Computed properties of Sr2Mg2ZnHg3Si4 (P1)

This crystal was derived from SrMgZn2Si2 (P-3m1) by replacing 75% of the Zn by Cu in an ordered pattern, then replacing Cu by Hg, then rearranging the Hg and Zn atoms into a pattern of space group P1.

How was it computed?
Structure relaxed by PBEsol in a DFT program. Also run on that structure: the hybrid HSE06.

Computing times, on virtual CPUs of a shared AMD EPYC server
Method | k-points | One run
PBEsol | 4×5×4 | 2.5 min on 2 CPUs
r2SCAN | 4×5×4 | 3.1 min on 2 CPUs
HSE06 | 4×5×4 | 2.7 min on 12 CPUs
One run is the wall time to compute the 24-atom cell from scratch, at fixed geometry with those k-points, plus any analysis of its bands, orbitals and charges, which differs between methods.

HSE06 tends to make a metal's bands too wide and its moments too large, so a GGA is often nearer to measurement. The density of states is a broadened average over interpolated bands, and can be 20% or more from the value at the Fermi level itself.

Where are the atoms?
The crystal is triclinic, P1 (No. 1), with a = 8.727 Å, b = 8.751 Å, c = 8.811 Å, α = 60.5°, β = 76.2°, γ = 60.8°. Its sites are Mg (0.490, 0.756, 0.508), (0.008, 0.245, 0.504), (0.000, 0.744, 0.498), (0.489, 0.242, 0.508); Si (0.324, 0.681, 0.291), (0.832, 0.187, 0.288), (0.848, 0.679, 0.287), (0.324, 0.197, 0.302), (0.169, 0.790, 0.756), (0.663, 0.281, 0.762), (0.650, 0.794, 0.750), (0.169, 0.271, 0.760); Hg (0.832, 0.996, 0.668), (0.329, 0.491, 0.678), (0.831, 0.490, 0.679), (0.663, 0.525, 0.281), (0.167, 0.034, 0.260), (0.662, 0.026, 0.269); Zn (0.328, 0.991, 0.683), (0.166, 0.533, 0.261); Sr (0.996, 0.997, 0.994), (0.497, 0.499, 0.996), (0.501, 0.994, 0.994), (0.994, 0.506, 0.989).

What is known of its stability?
r2SCAN in a DFT program and the machine-learned potential PET-OMAD-S relax the crystal into a higher symmetry, or very nearly so.

What does the calculation predict?
Method | Formation energy (eV/atom) | Volume per atom (Å³) | Density of states within 0.4 eV of E_F (states/eV per atom)
PBEsol | −0.240 | 21.29 | 0.21
HSE06 | n/a | n/a | 0.13

It has no band gap in PBEsol. It has none in HSE06 either.